Relaxed structures: MgAg2In

In MgAg2In, every Ag atom was replaced by Li or Ni. Each began in the structure of MgAg2In, and the atoms and the lattice relaxed within its symmetry.

MgAg2In (Fm-3m), relaxed in LDA (ABINIT):
{"group": "Fm-3m", "cell": {"a": 6.555}, "sites": [["Ag", "8c", 0.25, 0.25, 0.25], ["In", "4a", 0, 0, 0], ["Mg", "4b", 0, 0, 0.5]]}

MgNi2In (Fm-3m), relaxed in LDA (ABINIT):
{"group": "Fm-3m", "cell": {"a": 6.02}, "sites": [["In", "4a", 0, 0, 0], ["Mg", "4b", 0, 0, 0.5], ["Ni", "8c", 0.25, 0.25, 0.25]]}

MgLi2In (Fm-3m), held on the lattice of MgAg2In, relaxed in PBEsol (VASP):
{"group": "Fm-3m", "cell": {"a": 6.64}, "sites": [["In", "4a", 0, 0, 0], ["Li", "8c", 0.25, 0.25, 0.25], ["Mg", "4b", 0, 0, 0.5]]}

MgLi2In (Fm-3m), held on the lattice of MgAg2In, relaxed in LDA (ABINIT):
{"group": "Fm-3m", "cell": {"a": 6.555}, "sites": [["In", "4a", 0, 0, 0], ["Li", "8c", 0.25, 0.25, 0.25], ["Mg", "4b", 0, 0, 0.5]]}

MgLi2In (Fm-3m), held on the lattice of MgAg2In, relaxed in r2SCAN (GPAW):
{"group": "Fm-3m", "cell": {"a": 6.695}, "sites": [["In", "4a", 0, 0, 0], ["Li", "8c", 0.25, 0.25, 0.25], ["Mg", "4b", 0, 0, 0.5]]}
